Tetragonal PrPdInO4 from first principles

This crystal was built from LaPdInO4 (I4mm; itself made from La2CuO4 by substitution) by replacing La by Pr.

Method
We optimised the atoms and lattice with plane-wave PBE in VASP, keeping the symmetry. We then ran r2SCAN (VASP) on the result. For comparison we relaxed it with the machine-learned potential MACE-MPA-0.

Computing times, on virtual CPUs of a shared server
Method | k-points | One run
PBE (VASP) | 10×10×10 | 3.3 min on 6 CPUs
r2SCAN (VASP) | 10×10×10 | 14 min on 4 CPUs
MACE-MPA-0 | n/a | under 1 s on 1 CPU
One run is the wall time to compute the 7-atom cell from scratch, at fixed geometry with those k-points, plus any analysis of its bands, orbitals and charges, which differs between methods.

A machine-learned potential finds that this structure, once disturbed, distorts and gains at least 99 meV per atom. The density of states is a broadened average over interpolated bands, and can be 20% or more from the value at the Fermi level itself. PBE often misses the gap of magnetic compounds like this one. PBE: Without U the 4f levels lie too near the Fermi level. r2SCAN: Without U the 4f levels lie too near the Fermi level. The spins were started parallel, and another order may lie lower.

Structure
data_PrPdInO4
_symmetry_space_group_name_H-M 'I4mm'
_symmetry_Int_Tables_number 107
_cell_length_a 3.995
_cell_length_b 3.995
_cell_length_c 11.687
_cell_angle_alpha 90
_cell_angle_beta 90
_cell_angle_gamma 90
loop_
_atom_site_label
_atom_site_fract_x
_atom_site_fract_y
_atom_site_fract_z
O1 0 0.5 0.4931
O2 0 0.5 0.2534
Pd1 0 0 0.0151
In1 0 0 0.3434
Pr1 0 0 0.6485

Stability
At 0 K, MACE-MPA-0 finds it unstable, with imaginary vibration at the zone centre (down to 116i cm⁻¹).

Properties
Property | PBE | MACE-MPA-0 | r2SCAN
Formation energy (eV/atom) | −1.745 | −1.834 | n/a
Spin moment per atom (μB) | 0.25 | n/a | 0.25
Volume per atom (Å³) | 13.32 | 13.65 | n/a
Density of states at E_F (states/eV per atom) | 0.63 | n/a | 1.18

It has no band gap in PBE, and the states at the Fermi level are mainly Pr f.